HgZnSTe (I212121)

The starting structure is that of ZnTe (F-43m), with 1/2 of the Te replaced by S and 1/2 of the Zn replaced by Hg in one ordered arrangement.

How was it computed?
We optimised the atoms and lattice with plane-wave r2SCAN in our DFT code, keeping the symmetry. We then ran the hybrid HSE06 (our DFT code) on the result.

Computing times, on virtual CPUs of a shared AMD EPYC server
Method | k-points | One run
r2SCAN (our DFT code) | 6×6×6 | 2.5 min on 1 CPU
r2SCAN+SOC (our DFT code) | 6×6×6 | 2.8 min on 2 CPUs
HSE06 (our DFT code) | 3×3×3 | 94 s on 1 CPU
DD-r2SCANH (VASP) | 3×3×3 | not given
One run is the wall time to compute the 8-atom cell from scratch, at fixed geometry with those k-points, plus any analysis of its bands, orbitals and charges, which differs between methods. One run of DD-r2SCANH (VASP) leaves out the run for its permittivity.

Spin-orbit coupling is left out of the properties listed below, though the crystal holds Hg and Te. The formation energy's elemental references include the S8 molecule. For the thermal conductivity, force constants were fitted to randomly displaced supercells, with k-meshes of their own, for the phonons' Boltzmann equation with three-phonon, four-phonon and isotope scattering. The crystal is perfect, ordered and at its 0 K volume, and conduction and scattering by electrons are left out. With r2SCAN or PBEsol, half of about 90 measured crystals came within a fifth and nine in ten within a factor of 2, not counting the softest and most anharmonic, for which no value is given. Heat that tunnels between modes is added, by Wigner's formula. A random alloy can conduct several times less than an ordered one, and tens of times less if its masses differ widely. A learned potential lacks long-range dipole forces, and is typically 10 to 25% from DFT.

Where are the atoms?
The crystal is orthorhombic (I212121). Its primitive cell in extended XYZ format, in Å:
8
Lattice="6.0643 -2.9941 2.9633 6.0643 2.9941 -2.9633 -6.0643 2.9941 2.9633" pbc="T T T"
S 4.376 0 1.482
S 1.688 0 4.445
Zn 3.032 1.227 2.963
Zn -3.032 1.767 2.963
Te 4.387 2.994 -1.482
Te 1.677 2.994 1.482
Hg 6.064 -1.497 2.797
Hg 6.064 1.497 0.167

What does the calculation predict?
Property | Method and value
Band gap (eV) | r2SCAN gives 0.68, HSE06 gives 1.19
Formation energy (eV/atom) | r2SCAN gives −0.460
Volume per atom (Å³) | r2SCAN gives 26.90
Mean lattice thermal conductivity at 300 K (W/(m K)) | r2SCAN gives 1.36

In r2SCAN the gap is direct; the valence edge is mainly Te p and S p; the conduction edge is mainly Hg s and Zn s. All-electron LDA in the program FLEUR disagrees on the band gap, giving 0.08 eV. vdW-DF3-opt2 typically makes a semiconductor's gap 1.2 eV too narrow. VdW-DF3-opt2 in the program Quantum ESPRESSO disagrees on the band gap, giving 0.12 eV.

What is known of its stability?
At 0 K, r2SCAN finds no imaginary vibration at the zone centre.